Relaxed structures: InAl3P2As2

Films of InAl3P2As2 with (010) faces were cut to different thicknesses. Each has the bulk's composition, and bare surfaces. Indices refer to the conventional cell of the ordered crystal (Cm). The in-plane lattice was held at the bulk's, and all atoms relaxed.

The (010) surface of InAl3P2As2 (Cm), 4.0 Å film, relaxed in HSE06:
16
Lattice="6.9609 0.001 0 -2.3164 13.1 0 0 0 15.006" pbc="T T F"
As 5.992 4.055 6.154
P 1.435 0.982 6.347
P 3.555 7.579 6.293
As 1.358 10.83 6.377
Al 1.029 3.118 7.169
In 5.598 6.415 7.171
Al 3.284 9.656 7.293
Al 0.965 13.046 7.3
Al 4.443 3.106 7.713
Al 2.123 6.496 7.706
Al -0.129 9.668 7.837
In 4.44 12.965 7.835
As 2.516 4.28 8.629
P 4.713 1.029 8.713
P 0.277 7.532 8.659
As 4.834 10.605 8.852

The (010) surface of InAl3P2As2 (Cm), 4.0 Å film, relaxed in PBEsol:
16
Lattice="6.9433 -0.002 0 -2.3162 13.0738 0 0 0 15.006" pbc="T T F"
As 5.981 4.049 6.144
P 1.434 0.986 6.337
P 3.55 7.562 6.276
As 1.357 10.812 6.347
Al 1.02 3.112 7.198
In 5.575 6.394 7.191
Al 3.263 9.63 7.306
Al 0.953 13.012 7.314
Al 4.421 3.093 7.7
Al 2.111 6.475 7.692
Al -0.139 9.649 7.808
In 4.417 12.931 7.815
P 4.708 1.026 8.73
As 2.515 4.275 8.659
P 0.276 7.523 8.669
As 4.823 10.586 8.862

The (010) surface of InAl3P2As2 (Cm), 4.0 Å film, relaxed in r2SCAN:
16
Lattice="6.9627 0.0038 0 -2.3118 13.1001 0 0 0 15.006" pbc="T T F"
As 5.995 4.055 6.16
P 1.437 0.982 6.348
P 3.557 7.582 6.294
As 1.363 10.833 6.39
Al 1.03 3.119 7.165
In 5.601 6.416 7.172
Al 3.291 9.66 7.29
Al 0.971 13.048 7.299
Al 4.447 3.11 7.716
Al 2.127 6.498 7.707
Al -0.125 9.669 7.841
In 4.445 12.966 7.833
As 2.519 4.283 8.616
P 4.713 1.032 8.712
P 0.281 7.532 8.658
As 4.839 10.605 8.845

The (010) surface of InAl3P2As2 (Cm), 4.0 Å film, relaxed in r2SCAN+D3(BJ):
16
Lattice="6.9258 0.0008 0 -2.3052 13.0418 0 0 0 15.006" pbc="T T F"
As 5.958 4.033 6.15
P 1.429 0.978 6.333
P 3.533 7.544 6.281
As 1.349 10.782 6.373
Al 1.025 3.107 7.163
In 5.571 6.386 7.173
Al 3.269 9.614 7.286
Al 0.963 12.989 7.295
Al 4.422 3.093 7.72
Al 2.115 6.468 7.711
Al -0.128 9.628 7.843
In 4.419 12.907 7.833
As 2.502 4.261 8.632
P 4.686 1.023 8.725
P 0.277 7.499 8.673
As 4.805 10.554 8.856

The (010) surface of InAl3P2As2 (Cm), 6.0 Å film, relaxed in HSE06:
24
Lattice="6.9609 0.001 0 -2.3164 13.1 0 0 0 17.011" pbc="T T F"
P 1.299 0.893 6.262
As 5.818 3.917 6.265
As 1.131 10.69 6.292
P 3.34 7.412 6.367
In 5.626 6.456 6.798
Al 1.061 3.111 6.878
Al 3.239 9.665 6.887
Al 0.994 13.035 6.898
In 0.198 0.16 8.505
P 4.708 0.954 8.505
Al 4.846 3.346 8.505
As 2.51 4.245 8.505
Al 2.467 6.758 8.505
P 0.225 7.555 8.505
Al 0.232 9.942 8.505
As 4.803 10.628 8.505
Al 1.061 3.111 10.133
Al 3.239 9.665 10.123
Al 0.994 13.035 10.113
In 5.626 6.456 10.213
P 3.34 7.412 10.644
P 1.299 0.893 10.749
As 5.818 3.917 10.746
As 1.131 10.69 10.719

The (010) surface of InAl3P2As2 (Cm), 6.0 Å film, relaxed in PBEsol:
24
Lattice="6.9433 -0.002 0 -2.3162 13.0738 0 0 0 17.011" pbc="T T F"
P 1.285 0.883 6.25
As 5.792 3.902 6.253
As 1.113 10.661 6.277
P 3.32 7.388 6.353
In 5.601 6.435 6.818
Al 1.051 3.102 6.895
Al 3.22 9.641 6.904
Al 0.982 13.003 6.912
In 0.215 0.172 8.505
P 4.71 0.958 8.505
Al 4.852 3.35 8.505
As 2.515 4.242 8.506
Al 2.472 6.753 8.505
P 0.229 7.547 8.505
Al 0.25 9.935 8.506
As 4.8 10.611 8.505
Al 1.052 3.102 10.117
Al 3.22 9.641 10.107
Al 0.982 13.003 10.099
In 5.601 6.435 10.193
P 3.32 7.388 10.658
As 1.113 10.661 10.734
P 1.285 0.883 10.76
As 5.792 3.902 10.758

The (010) surface of InAl3P2As2 (Cm), 6.0 Å film, relaxed in r2SCAN:
24
Lattice="6.9627 0.0038 0 -2.3118 13.1001 0 0 0 17.011" pbc="T T F"
P 1.303 0.894 6.26
As 5.818 3.919 6.268
As 1.14 10.694 6.295
P 3.344 7.414 6.366
In 5.631 6.458 6.797
Al 1.059 3.113 6.872
Al 3.245 9.668 6.882
Al 1.002 13.036 6.891
In 0.198 0.159 8.505
P 4.706 0.955 8.505
Al 4.841 3.348 8.505
As 2.505 4.243 8.505
Al 2.471 6.755 8.505
P 0.233 7.559 8.505
Al 0.235 9.945 8.505
As 4.806 10.627 8.505
Al 1.059 3.113 10.139
Al 3.245 9.668 10.129
Al 1.002 13.036 10.12
In 5.631 6.458 10.214
P 3.344 7.414 10.645
As 5.818 3.919 10.743
As 1.14 10.694 10.716
P 1.303 0.894 10.751

The (010) surface of InAl3P2As2 (Cm), 6.0 Å film, relaxed in r2SCAN+D3(BJ):
24
Lattice="6.9258 0.0008 0 -2.3052 13.0418 0 0 0 17.011" pbc="T T F"
P 1.291 0.887 6.254
As 5.779 3.895 6.264
As 1.124 10.642 6.29
P 3.318 7.374 6.362
In 5.604 6.429 6.794
Al 1.053 3.1 6.868
Al 3.226 9.624 6.878
Al 0.995 12.978 6.888
In 0.204 0.162 8.505
P 4.682 0.949 8.505
Al 4.818 3.335 8.505
As 2.489 4.223 8.505
Al 2.461 6.724 8.505
P 0.23 7.525 8.505
Al 0.234 9.905 8.505
As 4.776 10.577 8.505
Al 1.053 3.1 10.143
Al 3.226 9.624 10.133
Al 0.995 12.978 10.123
In 5.604 6.429 10.217
P 3.318 7.374 10.649
As 5.779 3.895 10.747
As 1.124 10.642 10.721
P 1.291 0.887 10.757

The (010) surface of InAl3P2As2 (Cm), 8.0 Å film, relaxed in HSE06:
32
Lattice="6.9609 0.001 0 -2.3164 13.1 0 0 0 19.0161" pbc="T T F"
P 1.295 0.889 6.248
As 5.797 3.909 6.222
P 3.35 7.414 6.348
As 1.152 10.697 6.281
In 5.584 6.41 6.913
Al 0.991 3.075 6.963
Al 3.208 9.633 7.001
Al 0.935 13 7.02
In 0.103 0.113 8.368
Al 4.742 3.289 8.362
Al 2.415 6.696 8.386
Al 0.169 9.894 8.389
As 2.44 4.209 8.544
P 0.198 7.524 8.525
P 4.641 0.921 8.595
As 4.767 10.592 8.581
As 5.926 4.043 10.434
P 3.482 7.47 10.422
P 1.356 0.973 10.49
As 1.282 10.76 10.473
Al 3.573 0.147 10.631
Al 1.327 3.343 10.628
In -1.055 6.663 10.647
Al 3.583 9.839 10.655
Al 4.367 3.084 12.015
Al 2.093 6.449 11.996
Al -0.168 9.625 12.053
In 4.424 12.958 12.1
P 4.511 0.866 12.668
As 2.311 4.146 12.736
P 0.136 7.438 12.767
As 4.638 10.458 12.794

The (010) surface of InAl3P2As2 (Cm), 8.0 Å film, relaxed in PBEsol:
32
Lattice="6.9433 -0.002 0 -2.3162 13.0738 0 0 0 19.0161" pbc="T T F"
P 1.278 0.878 6.245
As 5.777 3.897 6.21
P 3.335 7.393 6.335
As 1.139 10.671 6.259
In 5.557 6.386 6.942
Al 0.976 3.061 6.994
Al 3.185 9.608 7.025
Al 0.916 12.962 7.042
In 0.107 0.117 8.377
Al 4.738 3.287 8.357
Al 2.415 6.685 8.384
Al 0.177 9.883 8.379
P 0.201 7.515 8.53
P 4.634 0.922 8.602
As 2.441 4.205 8.557
As 4.76 10.572 8.59
As 5.918 4.035 10.426
P 3.476 7.458 10.414
P 1.359 0.978 10.486
As 1.282 10.742 10.46
Al 3.573 0.149 10.632
Al 1.335 3.346 10.637
In -1.051 6.654 10.639
Al 3.58 9.824 10.659
Al 4.344 3.071 11.991
Al 2.074 6.425 11.974
Al -0.182 9.598 12.022
In 4.399 12.923 12.073
P 4.494 0.856 12.681
As 2.297 4.133 12.757
P 0.12 7.415 12.771
As 4.618 10.434 12.806

The (010) surface of InAl3P2As2 (Cm), 8.0 Å film, relaxed in r2SCAN:
32
Lattice="6.9627 0.0038 0 -2.3118 13.1001 0 0 0 19.0161" pbc="T T F"
P 1.297 0.889 6.245
As 5.798 3.909 6.23
P 3.354 7.417 6.349
As 1.158 10.699 6.289
In 5.588 6.411 6.914
Al 0.993 3.077 6.952
Al 3.216 9.638 6.99
Al 0.944 13.002 7.009
In 0.104 0.112 8.368
Al 4.741 3.292 8.367
Al 2.419 6.695 8.386
Al 0.171 9.897 8.393
As 2.439 4.21 8.534
P 0.205 7.527 8.526
P 4.639 0.921 8.589
As 4.77 10.593 8.574
As 5.925 4.042 10.442
P 3.484 7.472 10.426
P 1.361 0.978 10.491
As 1.283 10.759 10.481
Al 3.575 0.144 10.629
Al 1.327 3.348 10.622
In -1.052 6.662 10.649
Al 3.586 9.842 10.649
Al 4.371 3.087 12.026
Al 2.1 6.452 12.007
Al -0.163 9.627 12.063
In 4.434 12.964 12.105
P 4.508 0.865 12.667
As 2.313 4.149 12.726
P 0.141 7.439 12.771
As 4.643 10.46 12.786

The (010) surface of InAl3P2As2 (Cm), 8.0 Å film, relaxed in r2SCAN+D3(BJ):
32
Lattice="6.9258 0.0008 0 -2.3052 13.0418 0 0 0 19.0161" pbc="T T F"
P 1.288 0.883 6.237
As 5.76 3.887 6.226
P 3.328 7.377 6.344
As 1.143 10.648 6.284
In 5.559 6.382 6.914
Al 0.987 3.064 6.952
Al 3.195 9.592 6.99
Al 0.936 12.944 7.008
In 0.107 0.114 8.365
Al 4.716 3.277 8.365
Al 2.407 6.663 8.386
Al 0.168 9.855 8.392
As 2.423 4.19 8.541
P 0.201 7.493 8.532
P 4.615 0.915 8.594
As 4.739 10.542 8.579
As 5.892 4.021 10.437
P 3.462 7.436 10.422
P 1.353 0.972 10.484
As 1.27 10.711 10.476
Al 3.559 0.142 10.631
Al 1.321 3.334 10.624
In -1.045 6.635 10.651
Al 3.564 9.798 10.651
Al 4.348 3.072 12.026
Al 2.088 6.423 12.008
Al -0.166 9.585 12.064
In 4.406 12.902 12.101
P 4.481 0.857 12.672
As 2.295 4.127 12.732
P 0.135 7.404 12.779
As 4.607 10.407 12.79

The (010) surface of InAl3P2As2 (Cm), 10.0 Å film, relaxed in HSE06:
40
Lattice="6.9609 0.001 0 -2.3164 13.1 0 0 0 21.0211" pbc="T T F"
P 1.269 0.871 6.249
As 5.773 3.88 6.255
As 1.108 10.678 6.287
P 3.308 7.38 6.387
Al 0.984 3.06 6.944
In 5.556 6.387 6.881
Al 3.171 9.615 6.963
Al 0.917 12.99 6.989
In 0.103 0.104 8.403
Al 4.743 3.285 8.423
Al 0.143 9.887 8.416
P 4.644 0.914 8.545
As 2.443 4.205 8.506
Al 2.401 6.687 8.457
P 0.186 7.519 8.466
As 4.745 10.585 8.509
Al 3.56 0.112 10.511
P 1.332 0.94 10.511
Al 1.298 3.312 10.511
As 5.884 4.014 10.511
In -1.083 6.664 10.511
P 3.423 7.436 10.511
Al 3.52 9.818 10.511
As 1.211 10.724 10.511
P 4.644 0.914 12.476
As 2.443 4.205 12.515
As 4.745 10.585 12.512
In 0.103 0.104 12.618
Al 4.743 3.285 12.598
Al 2.401 6.687 12.564
P 0.186 7.519 12.555
Al 0.143 9.887 12.605
Al 0.917 12.99 14.032
Al 0.984 3.06 14.077
In 5.556 6.387 14.14
Al 3.171 9.615 14.059
P 3.308 7.38 14.634
As 1.108 10.678 14.734
P 1.269 0.871 14.772
As 5.773 3.88 14.766

The (010) surface of InAl3P2As2 (Cm), 10.0 Å film, relaxed in PBEsol:
40
Lattice="6.9433 -0.002 0 -2.3162 13.0738 0 0 0 21.0211" pbc="T T F"
P 1.252 0.859 6.244
As 5.75 3.866 6.247
As 1.088 10.648 6.273
P 3.288 7.355 6.379
In 5.527 6.362 6.914
Al 0.971 3.046 6.969
Al 3.145 9.588 6.986
Al 0.898 12.953 7.011
In 0.111 0.109 8.41
Al 4.74 3.283 8.423
Al 0.149 9.874 8.416
P 4.64 0.914 8.547
As 2.445 4.201 8.509
Al 2.4 6.677 8.461
P 0.188 7.508 8.472
As 4.736 10.566 8.511
Al 3.56 0.113 10.511
P 1.333 0.941 10.511
Al 1.302 3.312 10.511
As 5.874 4.005 10.511
In -1.081 6.652 10.511
P 3.415 7.423 10.511
Al 3.513 9.803 10.511
As 1.206 10.705 10.511
P 4.64 0.914 12.474
As 2.445 4.201 12.512
P 0.188 7.509 12.549
As 4.736 10.566 12.51
In 0.111 0.109 12.611
Al 4.74 3.283 12.598
Al 2.4 6.677 12.56
Al 0.149 9.874 12.605
Al 3.145 9.588 14.035
Al 0.898 12.953 14.011
Al 0.971 3.046 14.052
In 5.527 6.362 14.107
P 3.288 7.355 14.642
As 1.088 10.648 14.748
P 1.252 0.859 14.777
As 5.75 3.866 14.774

The (010) surface of InAl3P2As2 (Cm), 10.0 Å film, relaxed in r2SCAN:
40
Lattice="6.9627 0.0038 0 -2.3118 13.1001 0 0 0 21.0211" pbc="T T F"
P 1.272 0.873 6.247
As 5.775 3.881 6.261
As 1.117 10.681 6.293
P 3.311 7.383 6.386
Al 0.985 3.062 6.937
In 5.562 6.39 6.88
Al 3.179 9.619 6.955
Al 0.926 12.992 6.979
In 0.105 0.103 8.402
Al 4.74 3.287 8.425
Al 0.146 9.89 8.418
P 4.642 0.915 8.542
As 2.44 4.205 8.504
Al 2.405 6.685 8.456
P 0.193 7.522 8.467
As 4.749 10.585 8.507
Al 3.563 0.11 10.511
P 1.336 0.943 10.511
Al 1.296 3.316 10.511
As 5.884 4.013 10.511
In -1.082 6.661 10.511
P 3.424 7.439 10.511
Al 3.525 9.822 10.511
As 1.216 10.726 10.511
P 4.642 0.915 12.479
As 2.44 4.205 12.518
As 4.749 10.585 12.514
In 0.105 0.103 12.619
Al 4.74 3.287 12.596
Al 2.405 6.685 12.565
P 0.193 7.522 12.554
Al 0.146 9.89 12.603
Al 0.926 12.992 14.042
Al 0.985 3.062 14.084
In 5.562 6.39 14.142
Al 3.179 9.619 14.066
P 3.311 7.383 14.635
As 1.117 10.681 14.728
P 1.272 0.873 14.774
As 5.775 3.881 14.76

The (010) surface of InAl3P2As2 (Cm), 10.0 Å film, relaxed in r2SCAN+D3(BJ):
40
Lattice="6.9258 0.0008 0 -2.3052 13.0418 0 0 0 21.0211" pbc="T T F"
P 1.261 0.865 6.245
As 5.736 3.857 6.261
As 1.101 10.629 6.292
P 3.286 7.343 6.385
Al 0.978 3.05 6.939
In 5.532 6.36 6.883
Al 3.159 9.574 6.957
Al 0.918 12.933 6.981
In 0.108 0.104 8.406
Al 4.716 3.273 8.428
Al 0.145 9.849 8.422
P 4.618 0.909 8.547
As 2.425 4.185 8.51
Al 2.393 6.654 8.46
P 0.189 7.489 8.474
As 4.72 10.534 8.513
Al 3.547 0.108 10.511
P 1.329 0.938 10.511
Al 1.289 3.302 10.511
As 5.851 3.993 10.511
In -1.078 6.632 10.511
P 3.402 7.403 10.511
Al 3.504 9.777 10.511
As 1.205 10.677 10.511
P 4.618 0.909 12.474
As 2.425 4.185 12.511
P 0.189 7.489 12.547
As 4.72 10.534 12.508
In 0.108 0.104 12.615
Al 4.716 3.273 12.593
Al 2.393 6.654 12.561
Al 0.145 9.849 12.599
Al 0.918 12.933 14.04
Al 0.978 3.05 14.082
In 5.532 6.36 14.138
Al 3.159 9.574 14.065
P 3.286 7.343 14.636
As 1.101 10.629 14.729
P 1.261 0.865 14.776
As 5.736 3.857 14.76
